Relaxed structures: Th5Pb3

In Th5Pb3, one Th atom in 20 (8-fold site) was replaced by Y or Zr. All runs used one cell of 32 atoms, in which the atoms and the lattice relaxed.

Th5Pb3 (P63/mcm), relaxed in BEEF-vdW (VASP):
{"group": "P6_3/mcm", "cell": {"a": 9.585, "c": 6.545}, "sites": [["Pb", "6g", 0, 0.3893, 0.75], ["Th", "4d", "1/3", "2/3", 0], ["Th", "6g", 0, 0.2498, 0.25]]}

Y substituting for Th (8-fold site) in Th5Pb3 (P63/mcm), 1 in 20, relaxed in r2SCAN (our DFT code):
{"group": "P312", "cell": {"a": 9.521, "c": 13.055}, "sites": [["Pb", "6l", 0.0062, 0.3916, 0.8776], ["Pb", "6l", 0.3869, 0.001, 0.375], ["Th", "1d", "1/3", "2/3", 0.5], ["Th", "1e", "2/3", "1/3", 0], ["Th", "1f", "2/3", "1/3", 0.5], ["Th", "2h", "1/3", "2/3", 0.2527], ["Th", "2i", "2/3", "1/3", 0.2481], ["Th", "6l", 0.0007, 0.2547, 0.6256], ["Th", "6l", 0.2539, 0.0039, 0.1255], ["Y", "1c", "1/3", "2/3", 0]]}

Y substituting for Th (8-fold site) in Th5Pb3 (P63/mcm), 1 in 20, relaxed in PBEsol (our DFT code):
{"group": "P312", "cell": {"a": 9.41, "c": 12.788}, "sites": [["Pb", "6l", 0.0058, 0.3945, 0.8777], ["Pb", "6l", 0.3898, 0.0008, 0.375], ["Th", "1d", "1/3", "2/3", 0.5], ["Th", "1e", "2/3", "1/3", 0], ["Th", "1f", "2/3", "1/3", 0.5], ["Th", "2h", "1/3", "2/3", 0.2517], ["Th", "2i", "2/3", "1/3", 0.2483], ["Th", "6l", 0.0007, 0.2512, 0.6259], ["Th", "6l", 0.2502, 0.0038, 0.1254], ["Y", "1c", "1/3", "2/3", 0]]}

Y substituting for Th (8-fold site) in Th5Pb3 (P63/mcm), 1 in 20, relaxed in BEEF-vdW (VASP):
{"group": "P312", "cell": {"a": 9.564, "c": 13.076}, "sites": [["Pb", "6l", 0.0058, 0.3947, 0.8778], ["Pb", "6l", 0.3902, 0.0008, 0.3749], ["Th", "1d", "1/3", "2/3", 0.5], ["Th", "1e", "2/3", "1/3", 0], ["Th", "1f", "2/3", "1/3", 0.5], ["Th", "2h", "1/3", "2/3", 0.2519], ["Th", "2i", "2/3", "1/3", 0.2483], ["Th", "6l", 0.0007, 0.2497, 0.6257], ["Th", "6l", 0.2489, 0.0037, 0.1256], ["Y", "1c", "1/3", "2/3", 0]]}

Y substituting for Th (8-fold site) in Th5Pb3 (P63/mcm), 1 in 20, relaxed in HSE06 (our DFT code):
{"group": "P312", "cell": {"a": 9.482, "c": 13.044}, "sites": [["Pb", "6l", 0.0053, 0.3922, 0.8775], ["Pb", "6l", 0.3881, 0.0008, 0.375], ["Th", "1d", "1/3", "2/3", 0.5], ["Th", "1e", "2/3", "1/3", 0], ["Th", "1f", "2/3", "1/3", 0.5], ["Th", "2h", "1/3", "2/3", 0.2521], ["Th", "2i", "2/3", "1/3", 0.2483], ["Th", "6l", 0.0005, 0.2542, 0.6254], ["Th", "6l", 0.2536, 0.0035, 0.1257], ["Y", "1c", "1/3", "2/3", 0]]}

Zr substituting for Th (8-fold site) in Th5Pb3 (P63/mcm), 1 in 20, relaxed in r2SCAN (our DFT code):
{"group": "P312", "cell": {"a": 9.504, "c": 12.979}, "sites": [["Pb", "6l", 0, 0.3868, 0.3744], ["Pb", "6l", 0.0081, 0.3936, 0.8802], ["Th", "1d", "1/3", "2/3", 0.5], ["Th", "1e", "2/3", "1/3", 0], ["Th", "1f", "2/3", "1/3", 0.5], ["Th", "2h", "1/3", "2/3", 0.2466], ["Th", "2i", "2/3", "1/3", 0.248], ["Th", "6l", 0.0004, 0.2546, 0.6267], ["Th", "6l", 0.2546, 0.0031, 0.1244], ["Zr", "1c", "1/3", "2/3", 0]]}

Zr substituting for Th (8-fold site) in Th5Pb3 (P63/mcm), 1 in 20, relaxed in PBEsol (our DFT code):
{"group": "P312", "cell": {"a": 9.392, "c": 12.712}, "sites": [["Pb", "6l", 0.0085, 0.3971, 0.8805], ["Pb", "6l", 0.3898, 0.0001, 0.3744], ["Th", "1d", "1/3", "2/3", 0.5], ["Th", "1e", "2/3", "1/3", 0], ["Th", "1f", "2/3", "1/3", 0.5], ["Th", "2h", "1/3", "2/3", 0.2471], ["Th", "2i", "2/3", "1/3", 0.248], ["Th", "6l", 0.0005, 0.251, 0.6268], ["Th", "6l", 0.2507, 0.0035, 0.1245], ["Zr", "1c", "1/3", "2/3", 0]]}

Zr substituting for Th (8-fold site) in Th5Pb3 (P63/mcm), 1 in 20, relaxed in BEEF-vdW (VASP):
{"group": "P312", "cell": {"a": 9.548, "c": 13.001}, "sites": [["Pb", "6l", 0.0001, 0.3902, 0.3742], ["Pb", "6l", 0.0079, 0.3967, 0.8804], ["Th", "1d", "1/3", "2/3", 0.5], ["Th", "1e", "2/3", "1/3", 0], ["Th", "1f", "2/3", "1/3", 0.5], ["Th", "2h", "1/3", "2/3", 0.2462], ["Th", "2i", "2/3", "1/3", 0.248], ["Th", "6l", 0.0004, 0.2496, 0.6265], ["Th", "6l", 0.2495, 0.0031, 0.1244], ["Zr", "1c", "1/3", "2/3", 0]]}

Zr substituting for Th (8-fold site) in Th5Pb3 (P63/mcm), 1 in 20, relaxed in HSE06 (our DFT code):
{"group": "P312", "cell": {"a": 9.464, "c": 12.971}, "sites": [["Pb", "6l", 0.0003, 0.3883, 0.3744], ["Pb", "6l", 0.0074, 0.3944, 0.8802], ["Th", "1d", "1/3", "2/3", 0.5], ["Th", "1e", "2/3", "1/3", 0], ["Th", "1f", "2/3", "1/3", 0.5], ["Th", "2h", "1/3", "2/3", 0.2459], ["Th", "2i", "2/3", "1/3", 0.2482], ["Th", "6l", 0.0002, 0.254, 0.6266], ["Th", "6l", 0.2541, 0.0026, 0.1243], ["Zr", "1c", "1/3", "2/3", 0]]}
